Relaxed structures: Lu2Si2O7

One point defect at a time was put into Lu2Si2O7: O vacancy (site 2 of 4); O vacancy (site 3 of 4); O vacancy (site 4 of 4). The perfect cell has 44 atoms. Its lattice was held, and the atoms relaxed.

Lu2Si2O7 (P41212), relaxed in HSE06:
{"group": "P4_12_12", "cell": {"a": 6.571, "c": 11.977}, "sites": [["Lu", "8b", 0.1241, 0.6479, 0.6335], ["O", "4a", 0.1834, 0.8166, 0.25], ["O", "8b", 0.0279, 0.9308, 0.8748], ["O", "8b", 0.0538, 0.3346, 0.5742], ["O", "8b", 0.1381, 0.6955, 0.451], ["Si", "8b", 0.0977, 0.8475, 0.1222]]}

Lu2Si2O7 (P41212), relaxed in PBEsol:
{"group": "P4_12_12", "cell": {"a": 6.548, "c": 11.937}, "sites": [["Lu", "8b", 0.126, 0.6469, 0.6344], ["O", "4a", 0.1853, 0.8147, 0.25], ["O", "8b", 0.0301, 0.9304, 0.8756], ["O", "8b", 0.0551, 0.335, 0.5734], ["O", "8b", 0.1386, 0.6919, 0.4521], ["Si", "8b", 0.099, 0.848, 0.1215]]}

Lu2Si2O7 (P41212), relaxed in r2SCAN:
{"group": "P4_12_12", "cell": {"a": 6.556, "c": 11.953}, "sites": [["Lu", "8b", 0.1247, 0.6477, 0.6341], ["O", "4a", 0.185, 0.815, 0.25], ["O", "8b", 0.0286, 0.9316, 0.8748], ["O", "8b", 0.0535, 0.3351, 0.5738], ["O", "8b", 0.1385, 0.6942, 0.4517], ["Si", "8b", 0.0987, 0.8472, 0.1221]]}

A neutral O vacancy (site 2 of 4) in Lu2Si2O7 (P41212), 44-atom cell, relaxed in HSE06:
43
Lattice="6.5714 0 0 0 6.5714 0 0 0 11.9769" pbc="T T T"
O 2.015 5.683 0.567
O 6.23 4.346 0.876
Si 0.647 5.553 1.443
Lu 4.104 5.567 1.437
O 6.1 0.146 1.506
Si 2.644 2.266 1.534
O 3.736 3.455 1.525
Lu 5.752 2.281 1.579
O 3.639 1.067 2.102
O 1.28 2.348 2.402
O 1.23 5.361 2.971
O 4.196 5.281 3.585
O 5.483 2.925 3.89
Lu 4.271 0.818 4.4
O 6.398 0.446 4.464
O 3.103 2.827 4.505
Si 4.291 3.921 4.467
Si 1.017 5.927 4.503
Lu 0.971 2.463 4.589
O 2.208 0.349 5.091
O 0.912 4.572 5.385
O 4.492 4.508 5.986
O 4.591 0.918 6.577
O 0.376 2.205 6.861
Lu 2.486 0.994 7.377
Si 5.946 1.023 7.473
O 2.839 3.125 7.486
Si 3.935 4.309 7.52
O 0.473 6.403 7.502
Lu 0.824 4.272 7.571
O 2.946 5.509 8.1
O 5.298 4.189 8.384
O 5.407 1.263 8.992
O 2.401 1.329 9.57
O 1.117 3.667 9.854
Lu 2.27 5.824 10.367
Si 5.377 0.55 10.527
Si 2.31 2.69 10.453
O 3.472 3.827 10.525
O 0.096 6.084 10.508
Lu 5.628 4.012 10.554
O 5.599 1.953 11.405
O 2.09 2.101 11.971

A neutral O vacancy (site 2 of 4) in Lu2Si2O7 (P41212), 44-atom cell, relaxed in PBEsol:
43
Lattice="6.5484 0 0 0 6.5484 0 0 0 11.937" pbc="T T T"
O 2.037 5.666 0.551
O 6.203 4.328 0.862
Si 0.657 5.539 1.427
Lu 4.107 5.557 1.414
O 6.079 0.16 1.492
Si 2.629 2.264 1.538
O 3.728 3.459 1.529
Lu 5.721 2.281 1.587
O 3.637 1.062 2.104
O 1.255 2.337 2.407
O 1.241 5.329 2.959
O 4.185 5.286 3.557
O 5.468 2.908 3.867
Lu 4.25 0.827 4.374
Si 4.273 3.917 4.44
O 6.363 0.447 4.457
O 3.08 2.815 4.479
Si 1.011 5.897 4.495
Lu 0.962 2.442 4.585
O 2.204 0.356 5.084
O 0.911 4.533 5.378
O 4.487 4.508 5.964
O 4.553 0.916 6.544
O 0.381 2.198 6.833
Lu 2.465 0.983 7.341
Si 5.914 1.015 7.446
O 2.826 3.1 7.468
Si 3.93 4.291 7.502
O 0.473 6.366 7.472
Lu 0.833 4.25 7.556
O 2.928 5.492 8.083
O 5.302 4.173 8.367
O 5.372 1.266 8.97
O 2.393 1.304 9.526
O 1.111 3.662 9.809
Lu 2.262 5.794 10.32
Si 2.309 2.674 10.409
Si 5.341 0.542 10.511
O 3.472 3.824 10.481
Lu 5.615 4.002 10.531
O 0.106 6.059 10.488
O 5.568 1.963 11.383
O 2.07 2.086 11.931

A neutral O vacancy (site 2 of 4) in Lu2Si2O7 (P41212), 44-atom cell, relaxed in r2SCAN:
43
Lattice="6.5558 0 0 0 6.5558 0 0 0 11.9526" pbc="T T T"
O 2.023 5.67 0.559
O 6.221 4.332 0.87
Si 0.656 5.539 1.439
Lu 4.103 5.557 1.424
O 6.094 0.151 1.504
Si 2.633 2.261 1.533
O 3.724 3.453 1.521
Lu 5.736 2.278 1.585
O 3.63 1.063 2.102
O 1.271 2.341 2.406
O 1.239 5.338 2.965
O 4.189 5.278 3.568
O 5.475 2.921 3.878
Lu 4.26 0.82 4.384
O 6.38 0.441 4.456
O 3.093 2.826 4.493
Si 4.283 3.919 4.454
Si 1.017 5.906 4.496
Lu 0.969 2.454 4.587
O 2.207 0.347 5.085
O 0.912 4.553 5.382
O 4.49 4.509 5.972
O 4.571 0.918 6.557
O 0.371 2.202 6.845
Lu 2.475 0.99 7.354
Si 5.923 1.022 7.459
O 2.836 3.113 7.468
Si 3.931 4.301 7.505
O 0.465 6.383 7.488
Lu 0.825 4.26 7.563
O 2.939 5.499 8.087
O 5.292 4.179 8.373
O 5.381 1.268 8.977
O 2.389 1.319 9.542
O 1.11 3.657 9.828
Lu 2.266 5.808 10.339
Si 2.302 2.678 10.429
Si 5.354 0.547 10.512
O 3.466 3.815 10.501
Lu 5.615 4.003 10.54
O 0.099 6.072 10.49
O 5.579 1.952 11.392
O 2.074 2.09 11.947

A neutral O vacancy (site 3 of 4) in Lu2Si2O7 (P41212), 44-atom cell, relaxed in HSE06:
{"group": "C2", "cell": {"a": 9.293, "b": 9.293, "c": 11.977, "beta": 90.0}, "sites": [["Lu", "4c", 0.1134, 0.2369, 0.8773], ["Lu", "4c", 0.1159, 0.7605, 0.6152], ["Lu", "4c", 0.2402, 0.6135, 0.8656], ["Lu", "4c", 0.2432, 0.3902, 0.6316], ["O", "2a", 0, 0.818, 0], ["O", "4c", 0.0162, 0.9514, 0.3816], ["O", "4c", 0.0194, 0.0481, 0.1269], ["O", "4c", 0.0493, 0.4785, 0.875], ["O", "4c", 0.0507, 0.5221, 0.6287], ["O", "4c", 0.0838, 0.2227, 0.6868], ["O", "4c", 0.0853, 0.7783, 0.7986], ["O", "4c", 0.1387, 0.6935, 0.4257], ["O", "4c", 0.1394, 0.3049, 0.0738], ["O", "4c", 0.1835, 0.502, 0.2485], ["O", "4c", 0.1897, 0.1389, 0.3346], ["O", "4c", 0.1927, 0.8589, 0.1775], ["O", "4c", 0.214, 0.4137, 0.4502], ["O", "4c", 0.2219, 0.5833, 0.048], ["Si", "4c", 0.0238, 0.1263, 0.3917], ["Si", "4c", 0.026, 0.8744, 0.1286], ["Si", "4c", 0.1228, 0.5277, 0.3758], ["Si", "4c", 0.1247, 0.4723, 0.1208]]}

A neutral O vacancy (site 3 of 4) in Lu2Si2O7 (P41212), 44-atom cell, relaxed in PBEsol:
{"group": "C2", "cell": {"a": 9.261, "b": 9.261, "c": 11.937, "beta": 90.0}, "sites": [["Lu", "4c", 0.1131, 0.2384, 0.8785], ["Lu", "4c", 0.1153, 0.7593, 0.6144], ["Lu", "4c", 0.2418, 0.6133, 0.8641], ["Lu", "4c", 0.2444, 0.3903, 0.6325], ["O", "2a", 0, 0.8161, 0], ["O", "4c", 0.0156, 0.9505, 0.3809], ["O", "4c", 0.0186, 0.0494, 0.1276], ["O", "4c", 0.0507, 0.4796, 0.8759], ["O", "4c", 0.0521, 0.5214, 0.6282], ["O", "4c", 0.085, 0.2244, 0.6882], ["O", "4c", 0.087, 0.7767, 0.7975], ["O", "4c", 0.1385, 0.6941, 0.4264], ["O", "4c", 0.1388, 0.3041, 0.0726], ["O", "4c", 0.1854, 0.5021, 0.2481], ["O", "4c", 0.1906, 0.1387, 0.3328], ["O", "4c", 0.1935, 0.8592, 0.1784], ["O", "4c", 0.2151, 0.4113, 0.4511], ["O", "4c", 0.2239, 0.585, 0.0466], ["Si", "4c", 0.0234, 0.1273, 0.3913], ["Si", "4c", 0.0251, 0.8741, 0.1293], ["Si", "4c", 0.1232, 0.5266, 0.3763], ["Si", "4c", 0.125, 0.4734, 0.1196]]}

A neutral O vacancy (site 3 of 4) in Lu2Si2O7 (P41212), 44-atom cell, relaxed in r2SCAN:
{"group": "C2", "cell": {"a": 9.271, "b": 9.271, "c": 11.953, "beta": 90.0}, "sites": [["Lu", "4c", 0.1134, 0.2374, 0.8782], ["Lu", "4c", 0.1157, 0.7602, 0.6147], ["Lu", "4c", 0.2408, 0.6135, 0.8647], ["Lu", "4c", 0.2435, 0.3902, 0.6323], ["O", "2a", 0, 0.8167, 0], ["O", "4c", 0.0156, 0.9515, 0.3812], ["O", "4c", 0.0186, 0.0482, 0.1271], ["O", "4c", 0.0494, 0.4794, 0.8751], ["O", "4c", 0.0507, 0.5215, 0.6287], ["O", "4c", 0.0842, 0.2234, 0.6878], ["O", "4c", 0.0859, 0.7777, 0.798], ["O", "4c", 0.1391, 0.6935, 0.426], ["O", "4c", 0.1397, 0.3049, 0.0732], ["O", "4c", 0.185, 0.502, 0.2484], ["O", "4c", 0.1899, 0.1394, 0.3334], ["O", "4c", 0.1927, 0.8584, 0.1779], ["O", "4c", 0.2146, 0.413, 0.4508], ["O", "4c", 0.2227, 0.5838, 0.0472], ["Si", "4c", 0.0236, 0.1271, 0.3913], ["Si", "4c", 0.0255, 0.8739, 0.1288], ["Si", "4c", 0.1234, 0.5273, 0.3759], ["Si", "4c", 0.1253, 0.4728, 0.1205]]}

A neutral O vacancy (site 4 of 4) in Lu2Si2O7 (P41212), 44-atom cell, relaxed in HSE06:
43
Lattice="6.5714 0 0 0 6.5714 0 0 0 11.9769" pbc="T T T"
O 2.002 5.666 0.596
O 6.224 4.364 0.89
Lu 4.106 5.602 1.399
O 6.122 0.174 1.506
Si 2.641 2.285 1.529
O 3.741 3.47 1.489
Si 0.645 5.559 1.475
Lu 5.757 2.303 1.594
O 3.641 1.091 2.1
O 1.285 2.375 2.413
O 1.202 5.346 3.01
O 4.187 5.29 3.583
O 5.476 2.939 3.894
Lu 4.26 0.821 4.403
O 6.392 0.465 4.461
O 3.089 2.84 4.515
Si 4.277 3.934 4.465
Si 1 5.936 4.531
Lu 0.959 2.466 4.614
O 2.196 0.349 5.118
O 0.877 4.595 5.439
O 4.474 4.515 5.992
O 4.604 0.938 6.558
O 0.433 2.126 6.901
Si 6.038 0.788 7.422
Lu 2.562 1.047 7.38
O 2.813 3.156 7.507
Si 3.896 4.345 7.518
Lu 0.756 4.258 7.59
O 2.85 5.524 8.067
O 5.253 4.264 8.404
O 5.381 1.159 8.947
O 2.389 1.291 9.567
O 1.069 3.634 9.859
Si 2.272 2.65 10.442
Lu 2.318 5.766 10.385
Si 5.571 0.633 10.481
O 3.454 3.751 10.476
O 0.192 6.104 10.452
Lu 5.59 4.097 10.592
O 4.385 6.205 11.088
O 5.66 1.988 11.376
O 2.072 2.088 11.974

A neutral O vacancy (site 4 of 4) in Lu2Si2O7 (P41212), 44-atom cell, relaxed in PBEsol:
43
Lattice="6.5484 0 0 0 6.5484 0 0 0 11.937" pbc="T T T"
O 2.018 5.644 0.581
O 6.193 4.347 0.878
Lu 4.103 5.589 1.383
O 6.098 0.188 1.492
Si 2.623 2.281 1.532
O 3.73 3.472 1.493
Si 0.651 5.543 1.461
Lu 5.724 2.301 1.6
O 3.636 1.085 2.103
O 1.257 2.365 2.418
O 1.211 5.314 3
O 4.174 5.296 3.559
O 5.458 2.921 3.871
Lu 4.239 0.832 4.378
Si 4.258 3.929 4.44
O 6.356 0.467 4.453
O 3.063 2.827 4.492
Si 0.993 5.908 4.524
Lu 0.948 2.448 4.61
O 2.192 0.355 5.111
O 0.875 4.558 5.434
O 4.471 4.51 5.972
O 4.57 0.935 6.525
O 0.441 2.122 6.871
Lu 2.543 1.033 7.341
Si 6.018 0.767 7.388
O 2.803 3.129 7.496
Si 3.89 4.327 7.502
Lu 0.766 4.235 7.576
O 2.825 5.505 8.046
O 5.258 4.261 8.39
O 5.355 1.167 8.913
O 2.379 1.261 9.521
O 1.062 3.628 9.816
Lu 2.315 5.733 10.339
Si 2.268 2.631 10.396
O 3.456 3.74 10.429
O 0.204 6.079 10.428
Si 5.554 0.64 10.453
Lu 5.577 4.094 10.568
O 4.366 6.176 11.06
O 5.636 2.003 11.351
O 2.052 2.068 11.933

A neutral O vacancy (site 4 of 4) in Lu2Si2O7 (P41212), 44-atom cell, relaxed in r2SCAN:
43
Lattice="6.5558 0 0 0 6.5558 0 0 0 11.9526" pbc="T T T"
O 2.006 5.65 0.587
O 6.211 4.35 0.884
Lu 4.1 5.59 1.389
O 6.113 0.178 1.501
Si 2.628 2.278 1.528
O 3.727 3.466 1.487
Si 0.65 5.543 1.469
Lu 5.739 2.298 1.6
O 3.631 1.085 2.1
O 1.274 2.367 2.416
O 1.21 5.323 3.002
O 4.179 5.288 3.569
O 5.466 2.935 3.882
O 6.374 0.461 4.448
Lu 4.249 0.825 4.387
O 3.077 2.839 4.504
Si 4.268 3.932 4.454
Si 0.999 5.917 4.52
Lu 0.955 2.46 4.611
O 2.195 0.346 5.111
O 0.875 4.579 5.434
O 4.473 4.513 5.98
O 4.587 0.939 6.538
O 0.43 2.126 6.885
Si 6.021 0.786 7.408
Lu 2.55 1.041 7.357
O 2.81 3.143 7.493
Si 3.892 4.334 7.505
Lu 0.756 4.25 7.581
O 2.844 5.513 8.054
O 5.248 4.254 8.396
O 5.36 1.167 8.93
O 2.382 1.278 9.54
O 1.063 3.622 9.835
Si 2.265 2.636 10.419
Lu 2.314 5.747 10.357
O 0.196 6.094 10.434
Si 5.557 0.638 10.464
O 3.45 3.737 10.454
Lu 5.578 4.089 10.578
O 4.371 6.192 11.07
O 5.643 1.991 11.362
O 2.057 2.072 11.95
